Relaxed structures: HfGeO4

Biaxial strain was applied to HfGeO4 in the (010) plane. Positive strain is tensile. Indices refer to the conventional cell of the ordered crystal (Cmmm). The atoms and the rest of the lattice relaxed, so that the only stress is the imposed one.

HfGeO4 (Cmmm), -0.8% biaxial strain in the (010) plane, relaxed in PBEsol (VASP):
{"group": "Cmmm", "cell": {"a": 6.447, "b": 6.638, "c": 3.019}, "sites": [["Ge", "2c", 0, 0.5, 0.5], ["Hf", "2a", 0, 0, 0], ["O", "4h", 0.2098, 0, 0.5], ["O", "4i", 0, 0.3147, 0]]}

HfGeO4 (Cmmm), -1.6% biaxial strain in the (010) plane, relaxed in PBEsol (VASP):
{"group": "Cmmm", "cell": {"a": 6.395, "b": 6.649, "c": 2.995}, "sites": [["Ge", "2c", 0, 0.5, 0.5], ["Hf", "2a", 0, 0, 0], ["O", "4h", 0.2105, 0, 0.5], ["O", "4i", 0, 0.3143, 0]]}

HfGeO4 (Cmmm), -2.4% biaxial strain in the (010) plane, relaxed in PBEsol (VASP):
{"group": "Cmmm", "cell": {"a": 6.343, "b": 6.66, "c": 2.97}, "sites": [["Ge", "2c", 0, 0.5, 0.5], ["Hf", "2a", 0, 0, 0], ["O", "4h", 0.2112, 0, 0.5], ["O", "4i", 0, 0.3138, 0]]}

HfGeO4 (Cmmm), -2.4% biaxial strain in the (010) plane, other dimensions held, relaxed in PBEsol (VASP):
{"group": "Cmmm", "cell": {"a": 6.343, "b": 6.627, "c": 2.97}, "sites": [["Ge", "2c", 0, 0.5, 0.5], ["Hf", "2a", 0, 0, 0], ["O", "4h", 0.2113, 0, 0.5], ["O", "4i", 0, 0.3138, 0]]}
